ZrCrB (P4/nmm)

The starting structure is a calculated one from the Alexandria database (agm002101263).

We optimised the atoms and lattice with plane-wave r2SCAN in our DFT code, keeping the symmetry. We then ran the hybrid HSE06 (our DFT code) on the result. For comparison we relaxed it with PBEsol (our DFT code) and the machine-learned potential SevenNet-0.

Computing times, on virtual CPUs of a shared AMD EPYC server
Method | k-points | One run
r2SCAN (our DFT code) | 11×11×5 | 23 s on 1 CPU
r2SCAN (VASP) | 11×11×5 | not given
PBEsol (our DFT code) | 11×11×5 | 16 s on 1 CPU
r2SCAN (VASP, second run) | 11×11×5 | not given
SCAN+rVV10 (VASP) | 11×11×5 | not given
HSE06 (our DFT code) | 10×10×5 | 48 s on 4 CPUs
SevenNet-0 | n/a | under 1 s on 1 CPU
PBEsol+DMFT (w2dynamics) | 12×12×6 | not given
One run is the wall time to compute the 6-atom cell from scratch, at fixed geometry with those k-points, plus any analysis of its bands, orbitals and charges, which differs between methods. DMFT's k-points and times are for primitive cells, which can have fewer atoms, and one run covers its bands and all the iterations of its loop.

The properties listed below are for a state with no moment on Cr. HSE06 tends to make a metal's bands too wide and its moments too large, so a GGA is often nearer to measurement. The density of states is a broadened average over interpolated bands, and can be 20% or more from the value at the Fermi level itself.

Tetragonal, P4/nmm (No. 129, origin choice 1), with a = 3.374 Å, c = 6.781 Å
B 2c (0, 1/2, 0.221)
Cr 2a (0, 0, 0)
Zr 2c (1/2, 0, 0.352)

Property | Method and value
Formation energy (eV/atom) | r2SCAN gives −0.400, PBEsol gives −0.482, SevenNet-0 gives −0.431
Volume per atom (Å³) | r2SCAN gives 12.86, PBEsol gives 12.56, SevenNet-0 gives 13.02
Bulk modulus (GPa) | PBEsol gives 201, SevenNet-0 gives 113
Density of states at E_F (states/eV per atom) | r2SCAN gives 0.61, HSE06 gives 0.53, PBEsol gives 0.62
Shear modulus (GPa) | PBEsol gives 96, SevenNet-0 gives 38
Highest phonon at Γ (cm⁻¹) | PBEsol gives 546, SevenNet-0 gives 470

It has no band gap in r2SCAN, and the states at the Fermi level are mainly Zr d and Cr d. It has none in HSE06 either. Dynamical mean-field theory (PBEsol+DMFT in w2dynamics; U = 4.5 eV and J = 0.7 eV on Cr d) describes the paramagnet at 600 K. Such results depend on U and J. The paramagnet is a Fermi liquid. It has a mass enhancement of 1.1 and no large unscreened d moment.

At 0 K, PBEsol finds no imaginary vibration at the zone centre, though SevenNet-0 finds it unstable, with imaginary vibration in a supercell of 24 atoms (down to 81i cm⁻¹).